Relaxed structures: Sc2InAlN4

In Sc2InAlN4, one Sc atom in 8 (site 1 of 2) was replaced by Ga or Cd. All runs used one cell of 32 atoms, in which the atoms and the lattice relaxed.

Ga substituting for Sc (site 1 of 2) in Sc2InAlN4 (I-4m2), 1 in 8, relaxed in r2SCAN (VASP):
{"group": "I-42m", "cell": {"a": 6.318, "c": 17.61}, "sites": [["Al", "4c", 0, 0.5, 0], ["Al", "4e", 0, 0, 0.2513], ["Ga", "2a", 0, 0, 0], ["In", "8i", 0.2496, 0.2496, 0.1254], ["N", "4e", 0, 0, 0.1342], ["N", "4e", 0, 0, 0.3684], ["N", "8h", 0, 0.5, 0.1165], ["N", "8i", 0.2442, 0.2442, 0.9985], ["N", "8i", 0.2491, 0.2491, 0.2533], ["Sc", "2b", 0, 0, 0.5], ["Sc", "4d", 0, 0.5, 0.25], ["Sc", "8i", 0.2459, 0.2459, 0.876]]}

Ga substituting for Sc (site 1 of 2) in Sc2InAlN4 (I-4m2), 1 in 8, relaxed in PBEsol (VASP):
{"group": "I-42m", "cell": {"a": 6.295, "c": 17.539}, "sites": [["Al", "4c", 0, 0.5, 0], ["Al", "4e", 0, 0, 0.2513], ["Ga", "2a", 0, 0, 0], ["In", "8i", 0.2498, 0.2498, 0.1256], ["N", "4e", 0, 0, 0.1337], ["N", "4e", 0, 0, 0.3689], ["N", "8h", 0, 0.5, 0.1171], ["N", "8i", 0.2449, 0.2449, 0.9983], ["N", "8i", 0.2492, 0.2492, 0.2538], ["Sc", "2b", 0, 0, 0.5], ["Sc", "4d", 0, 0.5, 0.25], ["Sc", "8i", 0.2459, 0.2459, 0.876]]}

Cd substituting for Sc (site 1 of 2) in Sc2InAlN4 (I-4m2), 1 in 8, spin-polarized, relaxed in r2SCAN (VASP):
{"group": "I-42m", "cell": {"a": 6.36, "c": 17.722}, "sites": [["Al", "4c", 0, 0.5, 0], ["Al", "4e", 0, 0, 0.252], ["Cd", "2a", 0, 0, 0], ["In", "8i", 0.2496, 0.2496, 0.1256], ["N", "4e", 0, 0, 0.1409], ["N", "4e", 0, 0, 0.3663], ["N", "8h", 0, 0.5, 0.1165], ["N", "8i", 0.2419, 0.2419, 0.2533], ["N", "8i", 0.242, 0.242, 0.4982], ["Sc", "2b", 0, 0, 0.5], ["Sc", "4d", 0, 0.5, 0.25], ["Sc", "8i", 0.2466, 0.2466, 0.8756]]}

Cd substituting for Sc (site 1 of 2) in Sc2InAlN4 (I-4m2), 1 in 8, spin-polarized, relaxed in PBEsol (VASP):
{"group": "I-42m", "cell": {"a": 6.331, "c": 17.655}, "sites": [["Al", "4c", 0, 0.5, 0], ["Al", "4e", 0, 0, 0.2522], ["Cd", "2a", 0, 0, 0], ["In", "8i", 0.2499, 0.2499, 0.1258], ["N", "4e", 0, 0, 0.1406], ["N", "4e", 0, 0, 0.3669], ["N", "8h", 0, 0.5, 0.1171], ["N", "8i", 0.2418, 0.2418, 0.498], ["N", "8i", 0.2427, 0.2427, 0.2538], ["Sc", "2b", 0, 0, 0.5], ["Sc", "4d", 0, 0.5, 0.25], ["Sc", "8i", 0.246, 0.246, 0.8757]]}
